Relaxed structures: NaMg14V

In NaMg14V, every V atom was replaced by Nb or Ta. Each began in the structure of NaMg14V, and the atoms and the lattice relaxed within its symmetry.

NaMg14Nb (P-6m2), relaxed in PBEsol (VASP):
{"group": "P-6m2", "cell": {"a": 6.342, "c": 10.158}, "sites": [["Mg", "2i", "2/3", "1/3", 0.2526], ["Mg", "3j", 0.0002, 0.5001, 0], ["Mg", "3k", 0.0045, 0.5023, 0.5], ["Mg", "6n", 0.1624, 0.3247, 0.2391], ["Na", "1b", 0, 0, 0.5], ["Nb", "1a", 0, 0, 0]]}
